Relaxed structures: Sr4SSe3

In Sr4SSe3, one S atom in 4 was replaced by P, I or Bi. All runs used one cell of 32 atoms, in which the atoms and the lattice relaxed.

Sr4SSe3 (R-3m), relaxed in PBE (VASP):
{"group": "R-3m", "cell": {"a": 4.412, "c": 43.26}, "sites": [["S", "3a", 0, 0, 0], ["Se", "3b", 0, 0, 0.5], ["Se", "6c", 0, 0, 0.2514], ["Sr", "6c", 0, 0, 0.1243], ["Sr", "6c", 0, 0, 0.3729]]}

P substituting for S in Sr4SSe3 (R-3m), 1 in 4, spin-polarized, relaxed in PBE (VASP):
{"group": "R-3m", "cell": {"a": 8.875, "c": 43.035}, "sites": [["P", "3a", 0, 0, 0], ["S", "9e", 0, 0.5, 0], ["Se", "3b", 0, 0, 0.5], ["Se", "6c", 0, 0, 0.2509], ["Se", "9d", 0, 0.5, 0.5], ["Se", "18h", 0.0008, 0.5004, 0.7485], ["Sr", "6c", 0, 0, 0.1241], ["Sr", "6c", 0, 0, 0.3729], ["Sr", "18h", 0.0004, 0.5002, 0.1243], ["Sr", "18h", 0.0057, 0.5029, 0.3727]]}

I substituting for S in Sr4SSe3 (R-3m), 1 in 4, relaxed in PBE (VASP):
{"group": "R-3m", "cell": {"a": 8.878, "c": 43.378}, "sites": [["I", "3a", 0, 0, 0], ["S", "9e", 0, 0.5, 0], ["Se", "3b", 0, 0, 0.5], ["Se", "6c", 0, 0, 0.2485], ["Se", "9d", 0, 0.5, 0.5], ["Se", "18h", 0.0006, 0.5003, 0.7484], ["Sr", "6c", 0, 0, 0.1243], ["Sr", "6c", 0, 0, 0.3729], ["Sr", "18h", 0.0034, 0.5017, 0.1252], ["Sr", "18h", 0.0205, 0.5103, 0.3759]]}

Bi substituting for S in Sr4SSe3 (R-3m), 1 in 4, spin-polarized, relaxed in PBE (VASP):
{"group": "R-3m", "cell": {"a": 8.947, "c": 43.235}, "sites": [["Bi", "3a", 0, 0, 0], ["S", "9e", 0, 0.5, 0], ["Se", "3b", 0, 0, 0.5], ["Se", "6c", 0, 0, 0.2489], ["Se", "9d", 0, 0.5, 0.5], ["Se", "18h", 0.0005, 0.5002, 0.251], ["Sr", "6c", 0, 0, 0.1239], ["Sr", "6c", 0, 0, 0.373], ["Sr", "18h", 0.0026, 0.5013, 0.1249], ["Sr", "18h", 0.0184, 0.5092, 0.3744]]}
